Crystal record: C5Si9 (R3m)

C5Si9 was modelled from Ge5Si9 (R3m; itself made from Si by substitution) by replacing Ge by C.

How was it computed?
Structure relaxed by PBE in the program VASP. Relaxed separately: the machine-learned potential PET-OMAD-S.

Computing times, on virtual CPUs of a shared server
Method | k-points | One run
PBE (VASP) | 11×11×11 | 2.4 min on 6 CPUs
PET-OMAD-S | n/a | under 1 s on 1 CPU
One run is the wall time to compute the 14-atom cell from scratch, at fixed geometry with those k-points, plus any analysis of its bands, orbitals and charges, which differs between methods.

An atom moved by 1.2 Å as the cell relaxed, so its bonds may not be those that it was built with. The cell's proportions changed by 45% as it relaxed. A machine-learned potential finds that this structure, once disturbed, distorts and gains at least 162 meV per atom. The density of states is a broadened average over interpolated bands, and can be 20% or more from the value at the Fermi level itself. The formation energy's elemental references include diamond-cubic C.

What does the calculation predict?
Formation energy (eV/atom): PBE gives 0.449, PET-OMAD-S gives 0.416
Volume per atom (Å³): PBE gives 12.49, PET-OMAD-S gives 12.27
Density of states within 0.4 eV of E_F (states/eV per atom): PBE gives 0.22

It has no band gap in PBE, and the states at the Fermi level are mainly Si p, C p and Si s.

What is known of its stability?
At 0 K, PET-OMAD-S finds it unstable, with imaginary vibration at the zone centre (down to 95i cm⁻¹). In PBE it is unstable against its elements.

Where are the atoms?
The crystal is trigonal (R3m). Its primitive cell in extended XYZ format, in Å:
14
Lattice="0 -1.4482 -2.5083 0 -2.8964 0 -24.0781 1.4482 0.8361" pbc="T T T"
Si -21.196 -2.896 -1.672
Si -18.615 0 0
Si -14.141 -1.448 -0.836
Si -16.205 0 0
Si -6.875 0 0
Si -9.696 -2.896 -1.672
Si -4.287 -1.448 -0.836
Si -23.78 -1.448 -0.836
Si -1.841 -1.448 -0.836
C -21.875 -1.448 -0.836
C -19.309 -2.896 -1.672
C -11.679 -2.896 -1.672
C -12.13 -1.448 -0.836
C -4.977 0 0